Relaxed structures from a DFT study of interstitial Al in CdSe (P63mc)

They can include metastable forms and reference structures, such as a clean host or a free molecule. Learned potentials proposed many of the starting structures, and made any amorphous part.

A periodic cell (AlCd24Se24, charge +1), relaxed in r2SCAN+rVV10:
49
Lattice="8.6326 0 -7.0431 -4.3163 7.476 -7.0431 4.3163 7.476 7.0431" pbc="T T T"
Se 4.3 4.946 -7.974
Se 2.152 8.723 -7.971
Se 6.483 8.74 -7.97
Cd 2.082 6.172 -7.19
Cd 6.504 6.2 -7.166
Cd 4.318 10.066 -7.188
Al 4.288 7.491 -5.658
Se 8.657 9.976 -4.458
Se 4.311 2.482 -4.441
Se 8.64 2.5 -4.427
Se -2.166 6.238 -4.426
Se 2.16 6.246 -4.442
Se 6.467 6.244 -4.423
Se -0.002 9.998 -4.448
Se 4.326 9.988 -4.444
Se 6.473 13.705 -4.432
Cd 6.479 1.25 -3.579
Cd -2.147 8.735 -3.578
Cd 8.626 12.459 -3.575
Cd 4.314 4.917 -3.498
Cd -0.045 4.98 -3.533
Cd 8.67 4.975 -3.545
Cd 2.104 8.784 -3.503
Cd 6.545 8.773 -3.505
Cd 4.297 12.527 -3.546
Se 2.154 1.249 -0.906
Se 0.022 4.965 -0.9
Se 4.294 4.984 -0.891
Se 8.617 5.059 -0.911
Se 2.159 8.717 -0.895
Se 6.462 8.727 -0.895
Se 10.795 8.721 -0.911
Se 4.248 12.436 -0.913
Se -0.009 12.465 -0.914
Cd 0.007 9.98 -0.055
Cd -0.005 2.472 -0.023
Cd 4.311 2.484 -0.044
Cd 2.15 6.236 -0.004
Cd 6.432 6.24 -0.023
Cd 10.804 6.242 -0.029
Cd 8.638 9.942 -0.037
Cd 4.309 9.959 -0.014
Cd 2.119 13.725 -0.019
Se 2.156 6.26 2.623
Se 6.456 6.257 2.607
Se 4.325 9.987 2.615
Cd 4.311 5.009 3.493
Cd 2.173 8.748 3.496
Cd 6.471 8.732 3.505

A periodic cell (AlCd24Se24, charge +2, atomic moments summing to 0.5 μB), relaxed in r2SCAN+rVV10:
49
Lattice="8.6326 0 -7.0431 -4.3163 7.476 -7.0431 4.3163 7.476 7.0431" pbc="T T T"
Cd 2.121 8.686 -10.577
Cd 6.456 8.758 -10.56
Se 4.33 4.953 -7.946
Se 2.181 8.681 -7.946
Se 6.48 8.741 -7.933
Cd 2.173 6.199 -7.069
Cd 6.377 6.295 -7.047
Cd 4.308 9.943 -7.034
Cd 8.6 10.033 -7.044
Cd 8.419 2.396 -6.927
Cd 0.132 9.873 -6.93
Se 4.313 2.483 -4.426
Se 8.594 2.487 -4.352
Se 2.145 6.232 -4.419
Se -2.221 6.29 -4.427
Se 6.525 6.268 -4.433
Se -0.013 9.981 -4.354
Se 4.291 9.966 -4.409
Se 8.611 9.993 -4.417
Se 6.446 13.697 -4.411
Cd -0.082 5.002 -3.703
Cd 4.376 5.018 -3.701
Cd 6.459 8.766 -3.552
Cd 8.62 4.971 -3.514
Cd 2.155 8.716 -3.548
Cd 10.738 8.74 -3.542
Cd 4.315 12.442 -3.54
Cd 8.598 12.466 -3.547
Al 2.114 3.763 -1.814
Se 2.117 1.404 -0.924
Se 0.077 4.915 -0.924
Se 4.149 4.912 -0.933
Se 8.559 4.944 -0.889
Se 6.395 8.715 -0.909
Se 10.691 8.674 -0.91
Se 2.105 8.787 -0.915
Se -0.052 12.52 -0.888
Se 4.294 12.504 -0.898
Cd 10.704 6.201 0.007
Cd 6.509 6.277 0.002
Cd 8.564 9.943 -0.029
Cd 4.267 10.005 -0.046
Cd 2.124 13.637 0.001
Cd 2.122 6.428 0.125
Se 6.449 6.179 2.616
Se 4.265 9.952 2.606
Se 2.135 6.231 2.696
Cd 6.45 8.67 3.357
Cd 4.295 4.991 3.53

A periodic cell (AlCd24Se24, charge +2, atomic moments summing to 0.5 μB), relaxed in r2SCAN+rVV10:
49
Lattice="8.6326 0 -7.0431 -4.3163 7.476 -7.0431 4.3163 7.476 7.0431" pbc="T T T"
Al 0.348 7.227 -9.267
Se 2.036 8.595 -8.017
Se 4.345 4.943 -7.912
Se 6.489 8.635 -7.928
Cd 4.383 9.917 -7.125
Cd 6.488 6.17 -6.99
Cd 8.59 9.937 -6.992
Cd 6.37 13.693 -6.961
Cd 2.278 6.094 -6.881
Se 4.328 9.707 -4.495
Se 4.335 2.51 -4.398
Se 8.858 2.569 -4.439
Se -2.209 6.183 -4.386
Se 6.486 6.178 -4.364
Se 0.036 9.996 -4.365
Se 8.637 9.995 -4.36
Se 2.12 6.192 -4.316
Se 6.305 13.771 -4.208
Cd 4.145 12.132 -3.755
Cd 6.665 1.501 -3.74
Cd -0.054 4.959 -3.49
Cd 4.319 4.991 -3.483
Cd 8.678 5.038 -3.481
Cd -2.047 8.646 -3.51
Cd 2.116 8.681 -3.479
Cd 6.563 8.654 -3.5
Cd 10.793 8.747 -3.472
Cd 8.558 12.477 -3.498
Se 4.308 12.546 -0.977
Se 2.212 1.174 -0.893
Se 0.005 4.975 -0.868
Se 4.266 4.983 -0.857
Se 6.485 8.709 -0.865
Se 2.136 8.76 -0.857
Se 8.562 4.939 -0.829
Se 10.82 8.684 -0.819
Se -0.118 12.433 -0.803
Cd 0.035 2.49 -0.04
Cd 6.406 6.217 0.014
Cd 2.127 6.258 0.021
Cd 4.326 9.866 0.027
Cd 8.652 9.934 -0.005
Cd 2.03 13.647 0.047
Cd 4.278 2.546 0.071
Se 4.323 9.969 2.645
Se 6.428 6.191 2.671
Se 2.163 6.285 2.659
Cd 6.474 8.724 3.481
Cd 4.244 4.997 3.595

A periodic cell (AlCd24Se24, charge +2, atomic moments summing to 0.5 μB), relaxed in r2SCAN+rVV10:
49
Lattice="8.6326 0 -7.0431 -4.3163 7.476 -7.0431 4.3163 7.476 7.0431" pbc="T T T"
Cd 6.252 8.723 -10.762
Se 6.631 8.616 -8.055
Se 4.225 4.929 -7.886
Se 2.235 8.68 -7.877
Cd 4.414 9.984 -7.185
Cd 6.362 6.145 -7.013
Cd 2.109 6.202 -6.969
Cd 0.048 9.865 -6.997
Cd 8.645 10.047 -6.955
Se 8.514 2.578 -4.468
Se 4.624 10.101 -4.537
Se 4.279 2.483 -4.385
Se -2.221 6.184 -4.416
Se 6.392 6.2 -4.401
Se 8.705 9.952 -4.368
Se 6.494 13.759 -4.404
Se 2.056 6.268 -4.273
Se 0.06 9.781 -4.279
Cd 2.558 8.849 -3.802
Cd -0.141 4.763 -3.634
Cd 6.431 1.263 -3.485
Cd 4.25 4.95 -3.48
Cd 8.594 5.043 -3.532
Cd 6.592 8.652 -3.512
Cd 0.007 12.354 -3.516
Cd 8.565 12.442 -3.482
Cd 4.353 12.546 -3.511
Al 0.204 7.629 -2.331
Se -0.01 5.095 -0.96
Se 2.084 8.633 -1.02
Se 8.655 5.003 -0.908
Se 6.464 8.629 -0.89
Se 10.782 8.749 -0.888
Se -0.048 12.45 -0.89
Se 4.272 12.454 -0.869
Se 2.161 1.245 -0.84
Se 4.347 4.876 -0.84
Cd -0.01 2.517 -0.068
Cd 4.409 9.986 -0.055
Cd 6.478 6.154 0.036
Cd 10.78 6.267 0.006
Cd 8.596 9.909 0.021
Cd 2.093 13.688 -0.024
Cd 2.256 6.128 0.059
Se 4.333 9.814 2.568
Se 2.179 6.158 2.655
Se 6.451 6.163 2.666
Cd 2.178 8.636 3.536
Cd 6.512 8.647 3.559

A periodic cell (AlCd24Se24, charge +2, atomic moments summing to 0.6 μB), relaxed in r2SCAN+rVV10:
49
Lattice="8.6326 0 -7.0431 -4.3163 7.476 -7.0431 4.3163 7.476 7.0431" pbc="T T T"
Cd 4.357 5.059 -10.557
Se 2.145 8.635 -8.036
Se 4.318 4.932 -7.889
Se 6.49 8.767 -7.873
Cd 6.503 6.217 -7.302
Cd 2.149 6.19 -7.053
Cd 0.034 9.875 -7.067
Cd 4.258 9.889 -7.134
Cd -2.161 6.235 -7.01
Cd 2.143 11.785 -6.022
Se 4.351 2.456 -4.517
Se 4.294 10.109 -4.463
Se 8.67 2.453 -4.429
Se -2.121 6.297 -4.364
Se 2.13 6.306 -4.423
Se 8.747 10.046 -4.393
Se 0.02 10.082 -4.402
Se 6.467 13.668 -4.4
Se 6.528 6.316 -4.114
Cd 4.217 4.924 -3.767
Cd 8.84 4.934 -3.717
Cd 6.495 1.221 -3.625
Cd 2.181 8.785 -3.565
Cd 6.504 9.024 -3.616
Cd 2.18 1.378 -3.523
Cd 0.008 5.018 -3.51
Cd -2.097 8.775 -3.498
Cd 0.09 12.569 -3.373
Cd 4.296 12.592 -3.383
Al 6.481 6.302 -1.647
Se 4.477 5.081 -1.041
Se 8.493 5.1 -1.001
Se 2.192 1.256 -0.891
Se 6.452 8.585 -0.944
Se 10.85 8.718 -0.929
Se 2.136 8.761 -0.938
Se 0.099 4.999 -0.841
Se 4.305 12.402 -0.789
Se -0.063 12.509 -0.779
Cd 2.262 6.315 -0.055
Cd 8.668 9.864 -0.106
Cd 0.035 2.488 -0.019
Cd 10.717 6.292 0.032
Cd 4.284 9.895 0.017
Cd 0.033 10.014 0.027
Se 2.301 6.255 2.57
Se 4.342 10.022 2.634
Se 6.503 6.35 2.679
Cd 2.223 8.715 3.485

A periodic cell (AlCd24Se24, charge +3), relaxed in HSE06:
49
Lattice="8.6326 0 -7.0431 -4.3163 7.476 -7.0431 4.3163 7.476 7.0431" pbc="T T T"
Cd 5.93 11.57 -9.533
Se 6.333 8.942 -8.034
Se 4.175 4.99 -7.884
Se 2.15 8.745 -7.847
Cd 6.15 6.459 -7.142
Cd 4.287 2.513 -7.001
Cd 2.021 6.251 -7.027
Cd 8.577 9.969 -7.044
Cd 4.161 10.056 -6.815
Al 8.497 5.09 -5.103
Se -2.289 6.166 -4.452
Se 6.507 6.253 -4.479
Se 4.308 2.502 -4.382
Se 8.648 2.757 -4.391
Se 2.145 6.263 -4.362
Se -0.032 9.996 -4.422
Se 8.591 9.993 -4.429
Se 4.311 9.976 -4.242
Se 6.474 13.848 -4.241
Cd -0.039 4.947 -3.977
Cd 4.308 4.963 -3.569
Cd -2.069 8.584 -3.629
Cd 0.178 12.477 -3.612
Cd 2.154 1.275 -3.519
Cd 10.661 8.725 -3.481
Cd 2.116 8.754 -3.483
Cd 6.509 8.753 -3.469
Cd 8.521 12.423 -3.455
Cd 4.335 12.504 -3.466
Cd 6.469 1.405 -3.409
Se -0.266 12.442 -0.977
Se 2.127 1.213 -0.879
Se 4.312 4.95 -0.927
Se 10.721 8.721 -0.859
Se 2.089 8.752 -0.851
Se 6.447 8.77 -0.856
Se 4.188 12.46 -0.82
Se 8.603 5.016 -0.736
Se -0.136 5.071 -0.491
Cd 2.246 6.272 -0.155
Cd -0.032 2.402 -0.141
Cd 6.37 6.301 -0.061
Cd 1.984 13.663 -0.081
Cd 4.28 2.467 -0.032
Cd 4.27 9.959 0.002
Cd 10.666 6.326 0.226
Se 1.957 6.132 2.635
Se 6.527 6.284 2.585
Se 4.239 9.874 2.673

A periodic cell (AlCd24Se24, charge +2, net moment 1 μB), relaxed in HSE06:
49
Lattice="8.6326 0 -7.0431 -4.3163 7.476 -7.0431 4.3163 7.476 7.0431" pbc="T T T"
Cd 2.225 8.636 -10.666
Cd 4.301 5.076 -10.535
Se 2.167 8.679 -8.032
Se 4.346 4.971 -7.923
Se 6.374 8.746 -7.861
Cd 8.356 2.617 -7.141
Cd 2.169 6.202 -7.14
Cd 6.442 13.648 -7.077
Cd 4.197 10.011 -7.042
Cd 6.367 6.306 -6.905
Cd 8.498 9.951 -6.896
Al -2.23 8.752 -5.163
Se -0.161 9.875 -4.573
Se 8.748 2.449 -4.477
Se 2.24 6.198 -4.507
Se -2.181 6.402 -4.532
Se 4.361 2.468 -4.371
Se 4.294 9.944 -4.412
Se 6.449 13.651 -4.447
Se 6.531 6.215 -4.316
Se 8.621 10.043 -4.305
Cd 0.109 4.988 -3.61
Cd 4.36 4.976 -3.536
Cd 8.712 4.982 -3.506
Cd 2.231 8.641 -3.545
Cd 6.473 8.728 -3.485
Cd 10.734 8.719 -3.494
Cd 4.303 12.426 -3.537
Cd -0.497 7.782 -2.496
Se -0.095 12.359 -0.954
Se 4.264 5.043 -0.906
Se 8.568 4.986 -0.887
Se -0.11 5.074 -0.941
Se 10.669 8.666 -0.869
Se 2.046 8.754 -0.88
Se 4.33 12.41 -0.904
Se 6.399 8.725 -0.838
Se 2.058 1.241 -0.581
Cd 4.413 2.551 -0.251
Cd 2.098 13.5 -0.201
Cd 2.09 6.238 -0.045
Cd 6.437 6.241 0.009
Cd 4.24 9.939 0.021
Cd 8.546 9.97 0.006
Se 2.136 6.272 2.584
Se 6.414 6.158 2.678
Se 4.273 9.973 2.687
Cd 6.474 8.693 3.26
Cd 4.191 4.937 3.461

A periodic cell (AlCd24Se24, charge +1), relaxed in HSE06:
49
Lattice="8.6326 0 -7.0431 -4.3163 7.476 -7.0431 4.3163 7.476 7.0431" pbc="T T T"
Cd 2.03 8.559 -10.66
Cd 6.297 8.533 -10.365
Se 1.991 8.571 -8.026
Se 4.419 4.949 -7.853
Se 6.363 8.74 -7.687
Cd 4.031 10.066 -7.512
Cd 2.218 6.138 -7.022
Cd -2.075 6.187 -7.014
Cd 6.655 13.619 -7.03
Cd 6.559 6.208 -6.944
Cd -0.011 9.907 -6.903
Cd 8.672 9.861 -6.944
Se 2.985 10.696 -5.013
Cd 5.101 9.452 -4.625
Se 4.37 2.579 -4.451
Se -2.131 6.127 -4.35
Se 2.306 6.276 -4.373
Se 6.534 13.516 -4.397
Se 8.562 2.368 -4.308
Se 6.779 6.171 -4.267
Se -0.32 9.905 -4.281
Se 8.84 9.733 -4.245
Cd 8.96 4.841 -3.569
Cd 4.203 12.615 -3.567
Cd 0.121 5.045 -3.48
Cd 4.482 5.032 -3.458
Cd 1.906 8.74 -3.518
Cd 0.161 12.389 -3.496
Cd 2.207 1.476 -3.448
Al 6.98 8.423 -3.403
Cd 8.702 12.308 -3.443
Se 8.754 5.093 -0.958
Se 6.637 8.626 -1.01
Se 2.197 8.674 -0.898
Se 4.379 12.414 -0.94
Se 2.177 1.211 -0.836
Se 4.43 4.902 -0.834
Se 0.067 4.965 -0.826
Se 10.931 8.649 -0.832
Se 0.135 12.326 -0.832
Cd 4.402 9.912 -0.136
Cd 2.276 6.177 -0.024
Cd 8.761 9.908 -0.04
Cd 0.079 2.474 0.099
Cd 6.559 6.153 0.078
Se 4.419 10.09 2.529
Se 2.365 6.2 2.614
Se 6.412 6.503 2.675
Cd 2.51 8.638 3.586

A periodic cell (AlCd24Se24, charge +3), relaxed in DD-RSH-CAM:
49
Lattice="8.6326 0 -7.0431 -4.3163 7.476 -7.0431 4.3163 7.476 7.0431" pbc="T T T"
Cd 5.933 11.568 -9.529
Se 6.329 8.948 -8.044
Se 4.176 4.99 -7.882
Se 2.151 8.746 -7.847
Cd 6.151 6.465 -7.144
Cd 4.288 2.512 -7.001
Cd 2.022 6.252 -7.027
Cd 8.575 9.971 -7.045
Cd 4.161 10.06 -6.814
Al 8.498 5.089 -5.103
Se -2.29 6.157 -4.455
Se 6.518 6.247 -4.481
Se 4.31 2.502 -4.381
Se 8.653 2.766 -4.392
Se 2.146 6.262 -4.358
Se -0.042 10.002 -4.415
Se 8.591 9.991 -4.43
Se 4.314 9.974 -4.238
Se 6.476 13.852 -4.237
Cd -0.039 4.945 -3.959
Cd 4.312 4.965 -3.571
Cd -2.078 8.577 -3.639
Cd 0.181 12.489 -3.62
Cd 2.155 1.276 -3.518
Cd 6.511 8.747 -3.469
Cd 10.66 8.717 -3.484
Cd 2.113 8.756 -3.485
Cd 8.519 12.421 -3.454
Cd 4.337 12.504 -3.463
Cd 6.474 1.41 -3.41
Se -0.273 12.444 -0.985
Se 2.128 1.212 -0.877
Se 4.312 4.948 -0.928
Se 10.722 8.719 -0.861
Se 2.087 8.752 -0.851
Se 6.447 8.771 -0.856
Se 4.186 12.461 -0.815
Se 8.599 5.019 -0.743
Se -0.138 5.073 -0.486
Cd 2.247 6.272 -0.153
Cd -0.032 2.402 -0.139
Cd 6.373 6.301 -0.063
Cd 1.977 13.661 -0.084
Cd 4.28 2.467 -0.029
Cd 4.27 9.958 0.003
Cd 10.663 6.327 0.227
Se 1.952 6.122 2.634
Se 6.535 6.289 2.582
Se 4.237 9.871 2.676

A periodic cell (AlCd24Se24, charge +2, net moment 1 μB), relaxed in DD-RSH-CAM:
49
Lattice="8.6326 0 -7.0431 -4.3163 7.476 -7.0431 4.3163 7.476 7.0431" pbc="T T T"
Cd 2.229 8.638 -10.668
Cd 4.305 5.081 -10.538
Se 2.167 8.679 -8.035
Se 4.348 4.97 -7.925
Se 6.37 8.749 -7.865
Cd 8.355 2.622 -7.142
Cd 2.171 6.202 -7.141
Cd 6.442 13.646 -7.077
Cd 4.197 10.01 -7.043
Cd 6.364 6.308 -6.902
Cd 8.494 9.954 -6.893
Al -2.23 8.752 -5.164
Se -0.167 9.866 -4.574
Se 8.758 2.442 -4.479
Se 2.24 6.199 -4.507
Se -2.178 6.412 -4.534
Se 4.361 2.465 -4.367
Se 4.298 9.947 -4.414
Se 6.45 13.651 -4.447
Se 6.535 6.213 -4.312
Se 8.622 10.047 -4.301
Cd 0.105 4.983 -3.618
Cd 2.234 8.646 -3.552
Cd 4.36 4.975 -3.537
Cd 8.715 4.976 -3.507
Cd 6.474 8.728 -3.484
Cd 10.734 8.717 -3.493
Cd 4.303 12.428 -3.537
Cd -0.5 7.782 -2.492
Se -0.096 12.358 -0.958
Se 4.264 5.045 -0.906
Se 8.567 4.986 -0.888
Se -0.114 5.08 -0.947
Se 10.669 8.664 -0.868
Se 2.04 8.756 -0.885
Se 4.331 12.41 -0.903
Se 6.397 8.726 -0.836
Se 2.055 1.242 -0.575
Cd 4.413 2.551 -0.252
Cd 2.097 13.5 -0.203
Cd 2.088 6.24 -0.046
Cd 6.437 6.241 0.011
Cd 4.236 9.938 0.02
Cd 8.547 9.97 0.008
Se 2.136 6.271 2.584
Se 6.412 6.158 2.682
Se 4.275 9.966 2.688
Cd 6.475 8.691 3.28
Cd 4.19 4.931 3.457

A periodic cell (AlCd24Se24, charge +1), relaxed in DD-RSH-CAM:
49
Lattice="8.6326 0 -7.0431 -4.3163 7.476 -7.0431 4.3163 7.476 7.0431" pbc="T T T"
Cd 2.027 8.555 -10.664
Cd 6.293 8.529 -10.358
Se 1.985 8.564 -8.03
Se 4.421 4.95 -7.854
Se 6.357 8.744 -7.678
Cd 4.021 10.071 -7.527
Cd 2.217 6.134 -7.021
Cd -2.073 6.186 -7.014
Cd 6.657 13.62 -7.031
Cd 6.56 6.208 -6.941
Cd -0.009 9.907 -6.899
Cd 8.673 9.86 -6.941
Se 2.983 10.697 -5.023
Cd 5.103 9.449 -4.634
Se 4.371 2.583 -4.453
Se 2.311 6.28 -4.372
Se 6.534 13.508 -4.398
Se 8.559 2.366 -4.302
Se -2.132 6.124 -4.35
Se 6.783 6.178 -4.263
Se -0.329 9.903 -4.277
Se 8.836 9.724 -4.24
Cd 8.963 4.842 -3.571
Cd 4.197 12.617 -3.568
Cd 0.122 5.047 -3.481
Cd 4.486 5.034 -3.459
Cd 1.902 8.744 -3.52
Cd 0.164 12.387 -3.498
Cd 2.207 1.484 -3.446
Al 6.983 8.42 -3.394
Cd 8.701 12.302 -3.443
Se 8.756 5.101 -0.962
Se 6.64 8.62 -1.01
Se 2.198 8.675 -0.899
Se 4.378 12.409 -0.941
Se 2.178 1.212 -0.833
Se 4.431 4.9 -0.835
Se 0.067 4.966 -0.826
Se 10.931 8.65 -0.83
Se 0.138 12.324 -0.833
Cd 4.406 9.908 -0.137
Cd 2.278 6.177 -0.025
Cd 8.76 9.908 -0.041
Cd 0.08 2.474 0.102
Cd 6.56 6.151 0.081
Se 4.419 10.094 2.525
Se 2.369 6.201 2.613
Se 6.41 6.512 2.678
Cd 2.512 8.638 3.586

A periodic cell (AlCd24Se24, charge +2, net moment 1 μB), relaxed in HSE06:
49
Lattice="8.6326 0 -7.0431 -4.3163 7.476 -7.0431 4.3163 7.476 7.0431" pbc="T T T"
Se 4.292 4.957 -7.989
Se 2.12 8.672 -7.951
Se 6.544 8.743 -7.616
Cd 4.192 10.044 -7.259
Cd 6.51 6.057 -7.248
Cd 2.115 6.18 -7.132
Cd 4.427 2.508 -7.041
Cd -2.101 6.228 -7.049
Al 6.556 8.749 -5.155
Se 2.098 6.181 -4.498
Se 6.511 6.398 -4.539
Se 4.498 9.883 -4.539
Se 8.533 9.894 -4.455
Se 4.312 2.511 -4.411
Se 8.604 2.554 -4.368
Se -2.183 6.177 -4.382
Se 0.035 9.991 -4.379
Se 6.477 13.743 -4.45
Cd -2.169 8.717 -3.821
Cd 4.228 4.96 -3.562
Cd 8.675 5.079 -3.55
Cd 2.103 8.629 -3.583
Cd 8.553 12.455 -3.563
Cd 2.172 1.235 -3.482
Cd 6.455 1.258 -3.541
Cd -0.01 4.943 -3.537
Cd 10.751 8.645 -3.543
Cd 4.425 12.417 -3.529
Cd 4.829 7.753 -2.506
Se 0.093 4.937 -0.904
Se 4.421 4.995 -0.895
Se 8.625 5.052 -0.93
Se 2.286 8.71 -0.923
Se 10.824 8.715 -0.906
Se 4.3 12.377 -0.901
Se 0.023 12.525 -0.896
Se 2.197 1.244 -0.833
Se 6.557 8.734 -0.814
Cd 2.225 6.201 -0.05
Cd 0.253 10.097 -0.075
Cd 0.02 2.454 0.007
Cd 4.334 2.508 -0.007
Cd 10.802 6.236 -0.035
Cd 6.543 6.286 0.138
Cd 4.444 9.969 0.133
Se 2.203 6.208 2.576
Se 6.553 6.195 2.736
Se 4.285 9.921 2.726
Cd 4.345 5.02 3.517

A periodic cell (AlCd24Se24, charge +2, net moment 1 μB), relaxed in DD-RSH-CAM:
49
Lattice="8.6326 0 -7.0431 -4.3163 7.476 -7.0431 4.3163 7.476 7.0431" pbc="T T T"
Cd 4.358 5.06 -10.556
Se 2.145 8.636 -8.029
Se 4.317 4.932 -7.889
Se 6.497 8.757 -7.876
Cd 6.501 6.214 -7.285
Cd 2.144 6.188 -7.059
Cd 0.028 9.865 -7.073
Cd 4.264 9.877 -7.14
Cd -2.163 6.233 -7.006
Cd 2.143 11.8 -6.014
Se 4.349 2.462 -4.513
Se 4.29 10.115 -4.469
Se 8.669 2.455 -4.424
Se -2.123 6.299 -4.357
Se 2.132 6.306 -4.428
Se 8.743 10.045 -4.389
Se 0.03 10.088 -4.406
Se 6.471 13.672 -4.403
Se 6.529 6.317 -4.097
Cd 4.217 4.93 -3.773
Cd 8.841 4.934 -3.724
Cd 6.492 1.221 -3.619
Cd 2.185 8.787 -3.568
Cd 6.501 9.028 -3.621
Cd 2.181 1.37 -3.522
Cd 0.009 5.022 -3.511
Cd -2.092 8.777 -3.501
Cd 0.081 12.573 -3.372
Cd 4.304 12.595 -3.381
Al 6.484 6.307 -1.643
Se 4.489 5.078 -1.052
Se 8.485 5.092 -1.012
Se 6.455 8.588 -0.957
Se 2.186 1.251 -0.892
Se 10.85 8.716 -0.925
Se 2.134 8.761 -0.938
Se 0.094 5.002 -0.84
Se 4.301 12.399 -0.791
Se -0.063 12.509 -0.78
Cd 2.267 6.313 -0.064
Cd 8.67 9.864 -0.104
Cd 0.035 2.487 -0.015
Cd 10.712 6.288 0.027
Cd 4.282 9.893 0.014
Cd 0.032 10.015 0.028
Se 2.294 6.262 2.564
Se 4.348 10.025 2.634
Se 6.503 6.334 2.7
Cd 2.226 8.72 3.488

A periodic cell (AlCd24Se24, charge +2, atomic moments summing to 0.6 μB), relaxed in r2SCAN+rVV10:
49
Lattice="8.6326 0 -7.0431 -4.3163 7.476 -7.0431 4.3163 7.476 7.0431" pbc="T T T"
Cd 5.988 11.512 -9.543
Se 6.364 8.811 -7.985
Se 4.192 4.924 -7.914
Se 2.195 8.71 -7.922
Cd 6.198 6.355 -7.137
Cd 8.566 9.979 -7.087
Cd 2.073 6.233 -7.035
Cd 4.212 10.052 -6.905
Cd 6.335 13.683 -6.895
Al 8.567 5.015 -5.169
Se 4.29 2.438 -4.451
Se 8.601 2.671 -4.523
Se 6.605 6.181 -4.465
Se 0.082 9.936 -4.514
Se 8.61 10.007 -4.459
Se -2.205 6.239 -4.351
Se 2.203 6.202 -4.367
Se 4.372 9.948 -4.311
Se 6.463 13.785 -4.301
Cd -0.003 4.953 -3.78
Cd 4.389 4.901 -3.628
Cd -2.06 8.733 -3.613
Cd 10.665 8.674 -3.576
Cd 6.458 1.341 -3.489
Cd 2.197 8.71 -3.532
Cd 6.554 8.714 -3.504
Cd 0.064 12.384 -3.546
Cd 4.314 12.465 -3.489
Cd 8.576 12.455 -3.495
Se 4.33 4.936 -0.995
Se 10.697 8.611 -0.952
Se 2.173 1.194 -0.907
Se 6.415 8.727 -0.887
Se 2.107 8.784 -0.902
Se -0.109 12.5 -0.881
Se 8.514 5.02 -0.843
Se 4.24 12.462 -0.843
Se -0.101 4.98 -0.592
Cd -0.06 2.287 -0.196
Cd 2.26 6.287 -0.246
Cd 4.327 2.462 -0.103
Cd 6.349 6.277 -0.001
Cd 8.606 9.909 -0.037
Cd 4.283 9.978 0.012
Cd 2.082 13.679 0.023
Se 1.994 6.14 2.481
Se 6.449 6.206 2.63
Se 4.253 9.89 2.681
Cd 6.461 8.69 3.503
